Relaxed structures: AgBiTe2

In AgBiTe2, every Te atom was replaced by S or Se. Each began in the structure of AgBiTe2, and the atoms and the lattice relaxed within its symmetry.

AgBiTe2 (R3m), unstable to distortion according to a learned potential, relaxed in LDA (VASP):
{"group": "R3m", "cell": {"a": 4.705, "c": 21.811}, "sites": [["Ag", "3a", 0, 0, 0.9821], ["Bi", "3a", 0, 0, 0.5099], ["Te", "3a", 0, 0, 0.1145], ["Te", "3a", 0, 0, 0.6436]]}

AgBiTe2 (R3m), unstable to distortion according to a learned potential, relaxed in optPBE-vdW (VASP):
{"group": "R3m", "cell": {"a": 4.957, "c": 22.033}, "sites": [["Ag", "3a", 0, 0, 0.0178], ["Bi", "3a", 0, 0, 0.493], ["Te", "3a", 0, 0, 0.36], ["Te", "3a", 0, 0, 0.8793]]}

AgBiTe2 (R3m), unstable to distortion according to a learned potential, relaxed in r2SCAN+D3(BJ) (VASP) (doubtful: it relaxed to a cell whose proportions differ from the given one's by over 8%):
{"group": "R3m", "cell": {"a": 5.024, "c": 20.208}, "sites": [["Ag", "3a", 0, 0, 0.9855], ["Bi", "3a", 0, 0, 0.4976], ["Te", "3a", 0, 0, 0.1286], ["Te", "3a", 0, 0, 0.6383]]}

AgBiTe2 (R3m), unstable to distortion according to a learned potential, relaxed in HSE06 (VASP) (doubtful: it relaxed to a cell whose proportions differ from the given one's by over 8%):
{"group": "R3m", "cell": {"a": 5.07, "c": 20.459}, "sites": [["Ag", "3a", 0, 0, 0.9876], ["Bi", "3a", 0, 0, 0.4968], ["Te", "3a", 0, 0, 0.1304], ["Te", "3a", 0, 0, 0.6352]]}

AgBiS2 (R3m), unstable to distortion according to a learned potential, relaxed in PBEsol (GPAW):
{"group": "R3m", "cell": {"a": 4.573, "c": 17.212}, "sites": [["Ag", "3a", 0, 0, 0.9859], ["Bi", "3a", 0, 0, 0.4909], ["S", "3a", 0, 0, 0.1363], ["S", "3a", 0, 0, 0.6369]]}

AgBiS2 (R3m), unstable to distortion according to a learned potential, relaxed in optPBE-vdW (VASP):
{"group": "R3m", "cell": {"a": 4.669, "c": 17.885}, "sites": [["Ag", "3a", 0, 0, 0.9852], ["Bi", "3a", 0, 0, 0.4934], ["S", "3a", 0, 0, 0.1362], ["S", "3a", 0, 0, 0.6352]]}

AgBiS2 (R3m), unstable to distortion according to a learned potential, relaxed in r2SCAN+D3(BJ) (VASP):
{"group": "R3m", "cell": {"a": 4.617, "c": 16.912}, "sites": [["Ag", "3a", 0, 0, 0.0161], ["Bi", "3a", 0, 0, 0.5112], ["S", "3a", 0, 0, 0.3631], ["S", "3a", 0, 0, 0.8596]]}

AgBiS2 (R3m), unstable to distortion according to a learned potential, relaxed in MN15 (VASP) (doubtful: it relaxed to a cell whose proportions differ from the given one's by over 8%):
{"group": "R3m", "cell": {"a": 4.642, "c": 16.099}, "sites": [["Ag", "3a", 0, 0, 0.9798], ["Bi", "3a", 0, 0, 0.4833], ["S", "3a", 0, 0, 0.1482], ["S", "3a", 0, 0, 0.6387]]}

AgBiS2 (R3m), unstable to distortion according to a learned potential, relaxed in HSE06 (VASP):
{"group": "R3m", "cell": {"a": 4.628, "c": 17.812}, "sites": [["Ag", "3a", 0, 0, 0.0127], ["Bi", "3a", 0, 0, 0.5071], ["S", "3a", 0, 0, 0.3676], ["S", "3a", 0, 0, 0.8627]]}

AgBiSe2 (R3m), unstable to distortion according to a learned potential, relaxed in PBEsol (GPAW):
{"group": "R3m", "cell": {"a": 4.738, "c": 18.316}, "sites": [["Ag", "3a", 0, 0, 0.9852], ["Bi", "3a", 0, 0, 0.4942], ["Se", "3a", 0, 0, 0.1326], ["Se", "3a", 0, 0, 0.638]]}

AgBiSe2 (R3m), unstable to distortion according to a learned potential, relaxed in LDA (VASP):
{"group": "R3m", "cell": {"a": 4.695, "c": 18.092}, "sites": [["Ag", "3a", 0, 0, 0.0147], ["Bi", "3a", 0, 0, 0.5063], ["Se", "3a", 0, 0, 0.361], ["Se", "3a", 0, 0, 0.868]]}

AgBiSe2 (R3m), unstable to distortion according to a learned potential, relaxed in optPBE-vdW (VASP):
{"group": "R3m", "cell": {"a": 4.841, "c": 19.032}, "sites": [["Ag", "3a", 0, 0, 0.0155], ["Bi", "3a", 0, 0, 0.5037], ["Se", "3a", 0, 0, 0.3633], ["Se", "3a", 0, 0, 0.8675]]}

AgBiSe2 (R3m), unstable to distortion according to a learned potential, relaxed in r2SCAN+D3(BJ) (VASP):
{"group": "R3m", "cell": {"a": 4.786, "c": 18.038}, "sites": [["Ag", "3a", 0, 0, 0.0162], ["Bi", "3a", 0, 0, 0.5078], ["Se", "3a", 0, 0, 0.3621], ["Se", "3a", 0, 0, 0.8638]]}

AgBiSe2 (R3m), unstable to distortion according to a learned potential, relaxed in MN15 (VASP):
{"group": "R3m", "cell": {"a": 4.806, "c": 17.388}, "sites": [["Ag", "3a", 0, 0, 0.9805], ["Bi", "3a", 0, 0, 0.4879], ["Se", "3a", 0, 0, 0.1425], ["Se", "3a", 0, 0, 0.6391]]}

AgBiSe2 (R3m), unstable to distortion according to a learned potential, relaxed in HSE06 (VASP):
{"group": "R3m", "cell": {"a": 4.803, "c": 18.728}, "sites": [["Ag", "3a", 0, 0, 0.0133], ["Bi", "3a", 0, 0, 0.5057], ["Se", "3a", 0, 0, 0.3661], ["Se", "3a", 0, 0, 0.8649]]}

AgBiSe2 (R3m), unstable to distortion according to a learned potential, relaxed in WC (SIESTA):
{"group": "R3m", "cell": {"a": 4.752, "c": 18.209}, "sites": [["Ag", "3a", 0, 0, 0.0184], ["Bi", "3a", 0, 0, 0.504], ["Se", "3a", 0, 0, 0.3577], ["Se", "3a", 0, 0, 0.8698]]}
